TlEuF3 (Pm-3m)

This crystal was derived from CsEuF3 (Pm-3m) by replacing Cs by Tl.

How was it computed?
We optimised the atoms and lattice with plane-wave PBEsol in VASP, keeping the symmetry. We then ran PBEsol+D3(BJ)+U+SOC (VASP; U = 6 eV on Eu f) on the result. For comparison we relaxed it with the machine-learned potential SevenNet-0.

Computing times, on virtual CPUs of a shared AMD EPYC server
Method | k-points | One run
PBEsol (VASP) | 8×8×8 | 2.9 min on 4 CPUs
PBEsol+D3(BJ)+U+SOC (VASP) | 8×8×8 | 15 min on 8 CPUs
r2SCAN (VASP) | 8×8×8 | 3.6 min on 8 CPUs
SCAN+rVV10 (VASP) | 8×8×8 | 4.2 min on 16 CPUs
SevenNet-0 | n/a | under 1 s on 1 CPU
One run is the wall time to compute the 5-atom cell from scratch, at fixed geometry with those k-points, plus any analysis of its bands, orbitals and charges, which differs between methods.

A machine-learned potential finds that this structure, once disturbed, distorts and gains at least 17 meV per atom. PBEsol often misses the gap of magnetic compounds like this one. PBEsol: Without U the 4f levels lie too near the Fermi level. PBEsol+D3(BJ)+U+SOC: An open 4f shell can settle in one of several states; the spins' axis needn't be the easy one; the orbital moments and any gap depend on which of an open shell's states the run finds, which needn't be the lowest. The spins were started parallel, and another order may lie lower.

What does the calculation predict?
Formation energy (eV/atom): PBEsol gives −2.892, SevenNet-0 gives −2.926
Spin moment per atom (μB): PBEsol gives 1.35, PBEsol+D3(BJ)+U+SOC gives 1.36
Volume per atom (Å³): PBEsol gives 19.97, SevenNet-0 gives 21.35
Bulk modulus (GPa): PBEsol gives 54, SevenNet-0 gives 49

It has no band gap in PBEsol, and the states at the Fermi level are mainly Eu f. The hybrid HSE06 in the program VASP has no result, as it failed a test of convergence.

What is known of its stability?
At 0 K, SevenNet-0 finds it unstable, with imaginary vibration at the zone centre (down to 62i cm⁻¹).

Where are the atoms?
The crystal is cubic (Pm-3m). Its primitive cell in extended XYZ format, in Å:
5
Lattice="4.6392 0 0 0 4.6392 0 0 0 4.6392" pbc="T T T"
F 0 2.32 2.32
F 2.32 0 2.32
F 2.32 2.32 0
Tl 0 0 0
Eu 2.32 2.32 2.32